Relaxed structures: LaBiO3

A uniaxial stress strained LaBiO3 along [0001]. Positive strain is tensile. The atoms and the rest of the lattice relaxed, so that the only stress is the imposed one.

LaBiO3 (R3c), -1% uniaxial strain along [0001], relaxed in PBEsol (VASP):
{"group": "R3c", "cell": {"a": 6.248, "c": 14.678}, "sites": [["Bi", "6a", 0, 0, 0.4968], ["La", "6a", 0, 0, 0.2235], ["O", "18b", 0.0657, 0.3943, 0.766]]}

LaBiO3 (R3c), +1% uniaxial strain along [0001], relaxed in PBEsol (VASP):
{"group": "R3c", "cell": {"a": 6.221, "c": 14.975}, "sites": [["Bi", "6a", 0, 0, 0.4982], ["La", "6a", 0, 0, 0.2214], ["O", "18b", 0.0638, 0.3928, 0.7662]]}

LaBiO3 (R3c), +2% uniaxial strain along [0001], relaxed in PBEsol (VASP):
{"group": "R3c", "cell": {"a": 6.208, "c": 15.123}, "sites": [["Bi", "6a", 0, 0, 0.4988], ["La", "6a", 0, 0, 0.2204], ["O", "18b", 0.0627, 0.3921, 0.7663]]}

LaBiO3 (R3c), +2% uniaxial strain along [0001], other dimensions held, relaxed in PBEsol (VASP):
{"group": "R3c", "cell": {"a": 6.235, "c": 15.123}, "sites": [["Bi", "6a", 0, 0, 0.4995], ["La", "6a", 0, 0, 0.2204], ["O", "18b", 0.0649, 0.3922, 0.7661]]}
